Relaxed structures: SrCuNiP2

Films of SrCuNiP2 with (100) faces were cut to different thicknesses. Each has the bulk's composition, and bare surfaces. The in-plane lattice was held at the bulk's, and all atoms relaxed.

The (100) surface of SrCuNiP2 (I-4m2), 6.0 Å film, relaxed in r2SCAN:
15
Lattice="4.0446 0 0 0 9.6702 0 0 0 17.0033" pbc="T T F"
P 2.022 1.208 6.388
Sr 2.022 4.766 6.424
P 2.022 8.527 6.431
Cu 0 7.488 6.639
Ni 0 2.223 6.744
Cu 2.022 2.354 8.502
P 0 3.569 8.502
P 0 6.111 8.502
Ni 2.022 7.24 8.502
Sr 0 9.666 8.502
Ni 0 2.223 10.259
Cu 0 7.488 10.364
P 2.022 1.208 10.615
Sr 2.022 4.766 10.579
P 2.022 8.527 10.573

The (100) surface of SrCuNiP2 (I-4m2), 6.0 Å film, relaxed in PBEsol:
15
Lattice="4.0026 0 0 0 9.5801 0 0 0 17.0033" pbc="T T F"
P 2.001 1.193 6.415
Sr 2.001 4.725 6.402
P 2.001 8.448 6.465
Cu 0 7.383 6.663
Ni 0 2.224 6.765
Cu 2.001 2.358 8.502
P 0 3.593 8.502
P 0 6.003 8.502
Ni 2.001 7.164 8.502
Sr 0 9.578 8.502
Ni 0 2.224 10.238
Cu 0 7.383 10.34
P 2.001 8.448 10.538
P 2.001 1.193 10.588
Sr 2.001 4.725 10.601

The (100) surface of SrCuNiP2 (I-4m2), 8.0 Å film, relaxed in r2SCAN:
20
Lattice="4.0446 0 0 0 9.6702 0 0 0 19.0049" pbc="T T F"
P 2.022 1.178 6.43
Sr 2.022 4.763 6.374
P 2.022 8.558 6.458
Cu 0 7.547 6.595
Ni 0 2.158 6.756
P 0 6.118 8.335
P 0 3.558 8.424
Cu 2.022 2.367 8.501
Ni 2.022 7.275 8.501
Sr 0 9.666 8.631
Sr 2.022 4.831 10.374
Ni 0 2.44 10.504
Cu 0 7.202 10.504
P 2.022 8.393 10.581
P 2.022 1.283 10.669
Ni 2.022 6.993 12.249
Cu 2.022 2.712 12.41
P 0 3.723 12.547
P 0 6.013 12.575
Sr 0 9.598 12.631

The (100) surface of SrCuNiP2 (I-4m2), 8.0 Å film, relaxed in PBEsol:
20
Lattice="4.0026 0 0 0 9.5801 0 0 0 19.0049" pbc="T T F"
Sr 2.001 4.707 6.386
P 2.001 1.185 6.456
P 2.001 8.471 6.486
Cu 0 7.445 6.624
Ni 0 2.164 6.775
P 0 6.023 8.365
Cu 2.001 2.355 8.53
P 0 3.561 8.451
Ni 2.001 7.199 8.506
Sr 0 0.001 8.617
Sr 2.001 4.791 10.388
Ni 0 2.409 10.498
Cu 0 7.145 10.475
P 2.001 1.232 10.64
P 2.001 8.351 10.554
Ni 2.001 6.955 12.23
Cu 2.001 2.655 12.381
P 0 3.681 12.518
P 0 5.975 12.549
Sr 0 9.497 12.619

The (100) surface of SrCuNiP2 (I-4m2), 10.0 Å film, relaxed in r2SCAN:
25
Lattice="4.0446 0 0 0 9.6702 0 0 0 21.0066" pbc="T T F"
Sr 2.022 4.75 6.323
P 2.022 1.196 6.393
P 2.022 8.545 6.447
Cu 0 7.525 6.644
Ni 0 2.194 6.74
Cu 2.022 2.426 8.424
P 0 3.628 8.413
P 0 6.037 8.368
Ni 2.022 7.219 8.457
Sr 0 0.008 8.618
P 2.022 1.396 10.503
Ni 0 2.504 10.503
Sr 2.022 4.823 10.503
Cu 0 7.156 10.503
P 2.022 8.275 10.503
Sr 0 0.008 12.389
Ni 2.022 7.219 12.55
Cu 2.022 2.426 12.583
P 0 3.628 12.594
P 0 6.037 12.638
Ni 0 2.194 14.267
Cu 0 7.525 14.363
P 2.022 1.196 14.613
P 2.022 8.545 14.559
Sr 2.022 4.75 14.684

The (100) surface of SrCuNiP2 (I-4m2), 10.0 Å film, relaxed in PBEsol:
25
Lattice="4.0026 0 0 0 9.5801 0 0 0 21.0066" pbc="T T F"
P 2.001 1.2 6.42
Sr 2.001 4.709 6.381
P 2.001 8.456 6.477
Cu 0 7.419 6.659
Ni 0 2.197 6.764
P 0 5.993 8.419
Cu 2.001 2.383 8.481
P 0 3.587 8.466
Ni 2.001 7.176 8.504
Sr 0 0.004 8.578
P 2.001 1.247 10.503
Ni 0 2.434 10.503
Sr 2.001 4.786 10.503
Cu 0 7.137 10.503
P 2.001 8.321 10.503
Sr 0 0.004 12.429
Cu 2.001 2.383 12.526
P 0 3.587 12.54
Ni 2.001 7.176 12.503
P 0 5.993 12.588
Ni 0 2.197 14.242
Cu 0 7.419 14.348
P 2.001 8.456 14.529
P 2.001 1.2 14.586
Sr 2.001 4.709 14.625

The (100) surface of SrCuNiP2 (I-4m2), 12.0 Å film, relaxed in r2SCAN:
30
Lattice="4.0446 0 0 0 9.6702 0 0 0 23.0082" pbc="T T F"
P 2.022 1.192 6.397
Sr 2.022 4.763 6.357
P 2.022 8.553 6.437
Cu 0 7.532 6.589
Ni 0 2.183 6.728
P 0 6.084 8.349
P 0 3.592 8.423
Cu 2.022 2.392 8.462
Ni 2.022 7.252 8.494
Sr 0 0.003 8.563
P 2.022 1.226 10.525
Ni 0 2.419 10.539
Sr 2.022 4.827 10.451
Cu 0 7.238 10.467
P 2.022 8.435 10.508
Cu 2.022 2.403 12.541
P 0 3.6 12.5
P 0 6.061 12.483
Ni 2.022 7.254 12.469
Sr 0 9.662 12.557
Sr 2.022 4.838 14.445
Ni 0 2.417 14.514
Cu 0 7.227 14.546
P 2.022 8.427 14.585
P 2.022 1.249 14.66
Ni 2.022 7.018 16.28
Cu 2.022 2.697 16.419
P 0 3.718 16.571
P 0 6.027 16.612
Sr 0 9.598 16.652

The (100) surface of SrCuNiP2 (I-4m2), 12.0 Å film, relaxed in PBEsol:
30
Lattice="4.0026 0 0 0 9.5801 0 0 0 23.0082" pbc="T T F"
P 2.001 1.191 6.443
Sr 2.001 4.714 6.395
P 2.001 8.465 6.487
Cu 0 7.434 6.633
Ni 0 2.179 6.765
P 0 6.005 8.391
Cu 2.001 2.377 8.505
P 0 3.58 8.465
Ni 2.001 7.181 8.522
Sr 0 0.003 8.583
P 2.001 1.207 10.534
Ni 0 2.401 10.528
Sr 2.001 4.786 10.47
Cu 0 7.17 10.471
P 2.001 8.368 10.518
Cu 2.001 2.38 12.537
P 0 3.578 12.491
P 0 5.997 12.474
Ni 2.001 7.192 12.48
Sr 0 9.576 12.538
Sr 2.001 4.793 14.426
Ni 0 2.391 14.486
Cu 0 7.167 14.504
P 2.001 8.37 14.543
P 2.001 1.215 14.617
Ni 2.001 6.969 16.243
Cu 2.001 2.644 16.375
P 0 3.675 16.521
P 0 5.981 16.565
Sr 0 9.504 16.613
